Computed properties of WTiIr2Co4 (Amm2)

This crystal was modelled from WMoIr2Co4 (Amm2; itself made from WCo3 by substitution) by replacing Mo by Ti.

VASP relaxed the cell in PBEsol, with PBE PAW potentials (Ti_sv, Co, W_sv, Ir), a 450 eV cutoff, Gaussian smearing of 0.1 eV. That geometry also served for r2SCAN (VASP). A copy was also relaxed with the machine-learned potential PET-OMat-S.

Computing times, on virtual CPUs of a shared server
Method | k-points | One run
PBEsol (VASP) | 8×8×8 | 1.9 min on 4 CPUs
r2SCAN (VASP) | 8×8×8 | 3.8 min on 6 CPUs
PET-OMat-S | n/a | under 1 s on 1 CPU
One run is the wall time to compute the 8-atom cell from scratch, at fixed geometry with those k-points, plus any analysis of its bands, orbitals and charges, which differs between methods.

The density of states is a broadened average over interpolated bands, and can be 20% or more from the value at the Fermi level itself. The properties listed below are for a state with no moment on Co.

The crystal is orthorhombic (Amm2). Its primitive cell in fractional coordinates:
a, b, c = 4.17, 5.19, 5.19 Å; α, β, γ = 60.88°, 90°, 90°
Co 0 0.8362 0.8362
Co 0 0.3225 0.8469
Co 0 0.8469 0.3225
Co 0.5 0.1618 0.1618
Ti 0.5 0.666 0.666
W 0 0.3267 0.3267
Ir 0.5 0.1632 0.6767
Ir 0.5 0.6767 0.1632

Property | Method and value
Formation energy (eV/atom) | PBEsol gives −0.336, PET-OMat-S gives −0.323
Volume per atom (Å³) | PBEsol gives 12.27, PET-OMat-S gives 12.71
Bulk modulus (GPa) | PET-OMat-S gives 247
Density of states at E_F (states/eV per atom) | PBEsol gives 0.79, r2SCAN gives 0.68

It has no band gap in PBEsol, and the states at the Fermi level are mainly Co d.

At 0 K, PET-OMat-S finds no imaginary vibration in a supercell of 64 atoms.